Relaxed structures from a DFT study of B on O's site in MgO (Fm-3m); B relaxed off the site, like an interstitial beside a vacancy

They can include metastable forms, forms that only their symmetry keeps from distorting, and reference structures, such as a clean host or a free molecule. Many lattices were held, and may come from another functional.

A supercell with the defect (1 B, 32 Mg and 31 O atoms, charge +3), relaxed in r2SCAN:
64
Lattice="0 8.3859 0 -8.3859 0 0 0 0 8.3859" pbc="T T T"
O -2.076 0.008 0.039
O -4.225 2.083 0.032
O -6.303 4.161 0.032
Mg -4.194 4.192 0.001
O -2.094 4.181 0.012
O -8.378 6.31 0.039
O -4.205 6.292 0.012
Mg -2.103 6.283 0.007
Mg -0.175 2.271 1.922
Mg -6.114 8.211 1.922
O -4.183 0.011 2.105
Mg -4.103 2.096 2.097
O -2.103 2.092 2.101
O -8.374 4.202 2.105
O -4.225 4.161 2.11
Mg -2.124 4.22 2.095
Mg -6.29 4.283 2.097
Mg -0.004 6.249 2.114
O -6.294 6.282 2.101
Mg -4.165 6.262 2.095
O -2.077 6.308 2.115
Mg -2.137 8.382 2.114
O -8.242 0.144 2.305
B -7.35 1.035 3.158
O -6.497 0.144 4.049
O -8.242 1.888 4.049
O -4.184 2.088 4.182
Mg -2.137 2.079 4.197
O -6.298 4.202 4.182
Mg -4.17 4.216 4.202
O -2.076 4.154 4.185
Mg -0.002 4.224 4.195
Mg -6.306 6.249 4.197
Mg -2.139 6.247 4.21
O -4.232 6.31 4.185
O -0.013 6.252 4.206
Mg -4.161 8.384 4.195
O -2.134 8.373 4.205
Mg -6.114 2.271 4.369
Mg -0.208 8.177 4.402
O -4.232 0.008 6.269
O -6.294 2.092 6.297
Mg -4.166 2.098 6.317
O -2.077 2.077 6.271
Mg -0.005 2.079 6.33
O -8.378 4.154 6.269
Mg -6.288 4.22 6.317
O -4.205 4.181 6.287
Mg -2.103 4.186 6.295
Mg -0.017 6.247 6.332
O -6.309 6.308 6.27
Mg -4.2 6.283 6.296
O -2.102 6.284 6.295
Mg -6.306 8.382 6.331
Mg -2.139 8.369 6.332
O -0.013 8.373 6.327
Mg -6.29 2.096 8.297
O -6.298 0.011 8.377
O -8.375 2.088 8.377
Mg -2.124 2.098 8.359
Mg -0.01 4.216 8.362
Mg -6.288 6.262 8.359
Mg -4.169 8.377 8.363
Mg -0.003 8.384 8.355

A supercell with the defect (1 B, 108 Mg and 107 O atoms, charge +3), relaxed in r2SCAN:
216
Lattice="0 12.5789 0 -12.5789 0 0 0 0 12.5789" pbc="T T T"
O -6.288 0.003 0.001
O -2.058 0.014 0.041
O -8.425 2.084 0.039
O -10.494 4.154 0.039
Mg -8.385 4.194 -0.001
O -6.3 4.184 0.009
O -2.087 4.184 0.009
O -12.575 6.29 0.001
O -8.395 6.279 0.009
O -4.193 6.287 0.003
O -6.292 8.386 0.003
O -2.09 8.394 0.01
O -12.565 10.52 0.041
O -8.395 10.492 0.009
O -4.185 10.489 0.01
Mg -2.097 10.482 0.005
Mg -0.191 2.279 1.914
Mg -10.3 12.388 1.914
O -8.367 0.013 2.099
O -4.201 -0.001 2.1
Mg -2.175 0 2.11
Mg -8.265 2.096 2.097
O -6.27 2.096 2.097
Mg -4.213 2.105 2.088
O -2.124 2.094 2.099
O -12.566 4.212 2.099
O -8.425 4.154 2.109
Mg -6.272 4.206 2.093
O -4.195 4.195 2.099
Mg -2.145 4.236 2.092
Mg -10.482 4.314 2.097
O -10.483 6.309 2.097
Mg -8.372 6.307 2.093
O -6.296 6.283 2.098
Mg -4.201 6.297 2.094
O -2.097 6.289 2.1
Mg -0.014 6.317 2.088
Mg -10.474 8.366 2.088
O -8.384 8.384 2.099
Mg -6.281 8.378 2.094
O -4.19 8.389 2.099
Mg -2.108 8.375 2.095
O -0.001 8.377 2.1
Mg -8.342 10.434 2.092
Mg 0 10.404 2.11
O -10.485 10.454 2.099
O -6.29 10.481 2.1
Mg -4.203 10.471 2.095
O -2.064 10.514 2.113
Mg -6.261 12.565 2.088
O -12.423 0.155 2.3
B -11.53 1.048 3.145
O -10.685 0.155 4.038
O -12.423 1.893 4.038
Mg -8.313 0.004 4.189
O -6.286 0.001 4.192
O -8.366 2.094 4.18
Mg -6.261 2.106 4.207
O -4.201 2.093 4.194
Mg -2.175 2.083 4.193
O -10.485 4.212 4.18
Mg -8.341 4.238 4.198
O -6.288 4.192 4.19
Mg -4.201 4.199 4.199
O -2.058 4.152 4.179
Mg -12.575 4.266 4.189
O -12.577 6.293 4.192
Mg -10.474 6.317 4.207
O -8.387 6.29 4.19
Mg -6.282 6.297 4.199
O -4.19 6.28 4.192
Mg -2.107 6.295 4.199
O -10.486 8.378 4.194
Mg -8.38 8.378 4.198
O -6.299 8.389 4.192
Mg -4.205 8.374 4.2
O -2.104 8.375 4.194
Mg -0.015 8.358 4.208
Mg -10.496 10.404 4.193
Mg -2.152 10.426 4.205
O -0.01 10.442 4.203
O -8.427 10.52 4.179
Mg -6.284 10.472 4.199
O -4.203 10.475 4.194
Mg -4.22 12.564 4.208
O -2.137 12.569 4.203
Mg -10.299 2.279 4.384
Mg -0.206 12.373 4.399
O -8.427 0.014 6.251
O -4.203 -0.001 6.297
O -10.485 2.094 6.317
Mg -8.342 2.101 6.338
O -6.29 2.093 6.29
Mg -4.203 2.098 6.301
O -2.064 2.08 6.257
O -12.565 4.152 6.251
Mg -10.479 4.237 6.338
O -8.395 4.184 6.28
Mg -6.282 4.201 6.299
O -4.185 4.183 6.283
Mg -2.097 4.188 6.29
O -10.486 6.289 6.29
Mg -8.378 6.297 6.299
O -6.292 6.287 6.288
Mg -4.195 6.287 6.296
O -2.091 6.275 6.284
Mg -0.006 6.295 6.301
Mg -10.481 8.376 6.301
O -8.396 8.394 6.283
Mg -6.292 8.384 6.296
O -4.196 8.382 6.29
Mg -2.109 8.372 6.302
O -0.001 8.375 6.297
Mg -0.012 10.426 6.345
O -10.499 10.514 6.257
Mg -8.391 10.482 6.29
O -6.304 10.488 6.284
Mg -4.207 10.47 6.302
O -2.097 10.482 6.29
Mg -6.284 12.573 6.3
Mg -2.152 12.567 6.345
O -0.01 12.568 6.33
Mg -10.496 0 6.368
Mg 0 2.083 6.367
O -10.486 -0.001 8.394
O -6.299 0.001 8.383
O -2.104 -0.001 8.396
Mg -10.474 2.105 8.406
O -8.384 2.094 8.388
Mg -6.281 2.099 8.394
O -4.19 2.094 8.383
Mg -2.108 2.098 8.396
O -0.001 2.093 8.394
O -10.485 4.195 8.388
Mg -8.377 4.202 8.393
O -6.292 4.19 8.386
Mg -4.194 4.197 8.387
O -2.09 4.183 8.378
Mg -0.006 4.199 8.394
Mg -10.48 6.298 8.394
O -8.389 6.287 8.386
Mg -6.288 6.291 8.389
O -4.193 6.285 8.386
Mg -2.104 6.287 8.388
O 0 6.28 8.383
O -10.485 8.389 8.383
Mg -8.382 8.385 8.387
O -6.294 8.386 8.386
Mg -4.198 8.381 8.391
O -2.097 8.382 8.389
Mg -0.007 8.374 8.398
Mg -10.481 10.471 8.396
O -8.396 10.489 8.378
Mg -6.292 10.476 8.388
O -4.197 10.482 8.389
Mg -2.109 10.47 8.4
O -0.001 10.475 8.396
Mg -8.38 12.573 8.394
Mg -4.205 12.572 8.398
Mg -0.015 12.564 8.414
O -12.577 0.001 10.479
O -8.387 0.003 10.482
O -4.19 0.001 10.492
O -10.483 2.096 10.463
Mg -8.373 2.1 10.465
O -6.296 2.095 10.489
Mg -4.201 2.099 10.474
O -2.097 2.093 10.483
Mg -0.014 2.105 10.454
O -12.575 4.192 10.482
Mg -10.479 4.206 10.465
O -8.395 4.184 10.493
Mg -6.289 4.198 10.482
O -4.193 4.19 10.484
Mg -2.106 4.2 10.475
O -10.484 6.283 10.489
Mg -8.38 6.29 10.482
O -6.293 6.286 10.486
Mg -4.196 6.291 10.481
O -2.095 6.286 10.485
Mg -0.006 6.296 10.475
Mg -10.48 8.378 10.474
O -8.389 8.386 10.484
Mg -6.288 8.383 10.481
O -4.193 8.386 10.487
Mg -2.104 8.384 10.485
O 0 8.389 10.492
O -10.486 10.481 10.483
Mg -8.379 10.473 10.475
O -6.293 10.484 10.485
Mg -4.195 10.475 10.485
O -2.091 10.488 10.497
Mg -0.006 10.471 10.477
Mg -10.474 12.565 10.454
Mg -6.282 12.573 10.475
Mg -2.107 12.573 10.477
Mg -12.575 0.004 12.505
Mg -10.482 2.096 12.458
Mg -2.145 2.101 12.535
Mg -0.005 4.237 12.534
Mg -10.479 10.434 12.535
Mg -8.341 12.574 12.534
O -10.485 0.013 12.56
O -12.566 2.094 12.56
Mg -6.272 2.1 12.566
O -4.195 2.094 12.577
Mg -4.2 4.201 12.57
Mg -10.479 6.307 12.566
Mg -6.289 6.29 12.573
Mg -2.105 6.297 12.571
O -10.485 8.384 12.577
Mg -8.378 8.378 12.57
Mg -4.194 8.385 12.575
Mg -0.006 8.377 12.572
Mg -6.282 10.473 12.571
Mg -4.201 12.573 12.572

A supercell with the defect (1 B, 32 Mg and 31 O atoms, charge +3), relaxed in HSE06 with r2SCAN's correction to the forces for the k-mesh:
64
Lattice="0 8.3936 0 -8.3936 0 0 0 0 8.3936" pbc="T T T"
O -2.077 0.008 0.04
O -4.229 2.085 0.033
O -6.309 4.164 0.033
Mg -4.197 4.196 0.001
O -2.095 4.185 0.011
O -8.385 6.316 0.04
O -4.208 6.298 0.011
Mg -2.104 6.289 0.006
Mg -0.173 2.274 1.923
Mg -6.119 8.22 1.923
O -4.188 0.011 2.106
Mg -4.111 2.098 2.099
O -2.106 2.094 2.103
O -8.383 4.205 2.106
O -4.229 4.165 2.112
Mg -2.127 4.224 2.096
Mg -6.296 4.283 2.099
O -6.299 6.288 2.103
Mg -4.169 6.267 2.096
O -2.079 6.315 2.118
Mg -0.003 6.251 2.115
Mg -2.142 8.39 2.115
O -8.242 0.151 2.312
B -7.363 1.03 3.167
O -6.508 0.151 4.046
O -8.242 1.885 4.046
O -4.188 2.09 4.186
Mg -2.142 2.082 4.2
O -6.303 4.206 4.186
Mg -4.173 4.221 4.206
O -2.077 4.157 4.189
Mg -0.002 4.23 4.199
Mg -6.312 6.251 4.2
O -4.237 6.317 4.189
Mg -2.142 6.251 4.213
O -0.012 6.257 4.209
Mg -4.164 8.392 4.199
O -2.137 8.382 4.209
Mg -6.119 2.274 4.371
Mg -0.212 8.181 4.409
O -4.237 0.008 6.274
O -6.299 2.094 6.303
Mg -4.169 2.1 6.324
O -2.078 2.079 6.276
Mg -0.003 2.082 6.339
O -8.385 4.157 6.274
Mg -6.293 4.224 6.324
O -4.208 4.185 6.292
Mg -2.104 4.19 6.301
O -6.314 6.315 6.275
Mg -4.203 6.289 6.301
O -2.103 6.291 6.299
Mg -0.016 6.251 6.339
Mg -6.312 8.39 6.339
Mg -2.142 8.377 6.339
O -0.012 8.381 6.334
Mg -6.296 2.098 8.308
O -6.303 0.011 8.385
O -8.383 2.09 8.385
Mg -2.127 2.101 8.366
Mg -0.009 4.22 8.37
Mg -6.293 6.267 8.366
Mg -4.173 8.385 8.37
Mg -0.002 8.392 8.361

A supercell with the defect (1 B, 32 Mg and 31 O atoms, charge +3), relaxed in PBEsol with r2SCAN's correction to the forces for the k-mesh:
64
Lattice="0 8.4158 0 -8.4158 0 0 0 0 8.4158" pbc="T T T"
O -2.082 0.008 0.04
O -4.238 2.091 0.03
O -6.324 4.178 0.03
Mg -4.207 4.208 0
O -2.1 4.197 0.01
O -8.407 6.334 0.041
O -4.218 6.316 0.011
Mg -2.109 6.306 0.007
Mg -0.171 2.281 1.927
Mg -6.134 8.244 1.926
O -4.197 0.011 2.112
Mg -4.127 2.104 2.104
O -2.112 2.1 2.108
O -8.405 4.219 2.112
O -4.238 4.178 2.116
Mg -2.132 4.235 2.101
Mg -6.311 4.289 2.103
O -6.316 6.304 2.108
Mg -4.18 6.284 2.101
O -2.083 6.332 2.123
Mg -0.002 6.27 2.121
Mg -2.146 8.413 2.121
O -8.269 0.147 2.318
B -7.389 1.027 3.181
O -6.525 0.147 4.061
O -8.269 1.89 4.061
O -4.197 2.096 4.197
Mg -2.146 2.087 4.21
O -6.32 4.219 4.197
Mg -4.184 4.232 4.216
O -2.082 4.167 4.199
Mg -0.002 4.239 4.209
Mg -6.329 6.27 4.21
O -4.248 6.334 4.199
Mg -2.149 6.267 4.223
O -0.012 6.27 4.22
Mg -4.177 8.414 4.21
O -2.145 8.403 4.22
Mg -6.134 2.282 4.38
Mg -0.217 8.198 4.426
O -4.248 0.008 6.29
O -6.316 2.1 6.32
Mg -4.181 2.107 6.34
O -2.083 2.085 6.291
O -8.407 4.167 6.29
Mg -6.309 4.235 6.34
O -4.219 4.197 6.308
Mg -2.109 4.201 6.317
O -6.331 6.332 6.291
Mg -4.215 6.306 6.317
O -2.108 6.308 6.316
Mg -0.002 2.087 6.354
Mg -0.016 6.267 6.357
Mg -6.329 8.414 6.354
Mg -2.149 8.4 6.357
O -0.012 8.403 6.353
Mg -6.311 2.105 8.335
O -6.32 0.011 8.405
O -8.405 2.096 8.405
Mg -2.132 2.107 8.388
Mg -0.009 4.232 8.392
Mg -6.309 6.284 8.389
Mg -4.183 8.407 8.391
Mg -0.002 8.414 8.385
